Crystal record: HfCoSi3 (Cmmm)

The starting structure is a calculated one from the Alexandria database (agm002316389).

Method
Structure relaxed by r2SCAN in our DFT code. Relaxed separately: PBEsol (our DFT code) and the machine-learned potential PET-OMat-S.

Computing times, on virtual CPUs of a shared AMD EPYC server
Method | k-points | One run
r2SCAN (our DFT code) | 9×9×9 | 1.8 min on 1 CPU
r2SCAN (VASP) | 9×9×9 | not given
PBEsol (our DFT code) | 9×9×9 | 80 s on 1 CPU
r2SCAN (our DFT code, second run) | 9×9×9 | 2.7 min on 2 CPUs
HSE06 (our DFT code) | 9×9×9 | 49 s on 16 CPUs
PET-OMat-S | n/a | under 1 s on 1 CPU
PBEsol+DMFT (w2dynamics) | 10×10×10 | not given
One run is the wall time to compute the 10-atom cell from scratch, at fixed geometry with those k-points, plus any analysis of its bands, orbitals and charges, which differs between methods. DMFT's k-points and times are for primitive cells, which can have fewer atoms, and one run covers its bands and all the iterations of its loop.

The properties listed below are for a state with no moment on Co. The density of states is a broadened average over interpolated bands, and can be 20% or more from the value at the Fermi level itself.

Structure
The crystal is orthorhombic (Cmmm). Its primitive cell in JSON:
{"lattice_angstrom": [[0.0, 0.0, -3.7534], [-3.8186, 0.0, 0.0], [-1.9093, 10.1834, 0.0]], "species": ["Si", "Si", "Si", "Si", "Si", "Si", "Co", "Co", "Hf", "Hf"], "fractional": [[0.0, 0.558, 0.884], [0.0, 0.442, 0.116], [0.5, 0.9416, 0.1168], [0.5, 0.0584, 0.8832], [0.5, 0.7178, 0.5644], [0.5, 0.2822, 0.4356], [0.5, 0.6133, 0.7735], [0.5, 0.3867, 0.2265], [0.0, 0.8284, 0.3432], [0.0, 0.1716, 0.6568]]}

Properties
Property | r2SCAN | PBEsol | PET-OMat-S
Formation energy (eV/atom) | −0.555 | −0.681 | −0.570
Volume per atom (Å³) | 14.60 | 14.46 | 14.84
Bulk modulus (GPa) | n/a | 168 | 151
Density of states at E_F (states/eV per atom) | 0.26 | 0.28 | n/a
Shear modulus (GPa) | n/a | 97 | 87
Debye temperature from elasticity (K) | n/a | 493 | 469
Highest phonon at Γ (cm⁻¹) | n/a | 531 | 517

It has no band gap in r2SCAN, and the states at the Fermi level are mainly Co d and Hf d. It has none in HSE06 either. Dynamical mean-field theory (PBEsol+DMFT in w2dynamics; U = 7.3 eV and J = 0.88 eV on Co d) describes the paramagnet at 600 K. Such results depend on U and J. The paramagnet is a Fermi liquid. It has a mass enhancement of 1.1 and no large unscreened d moment.

Stability
At 0 K, PBEsol finds no imaginary vibration at the zone centre.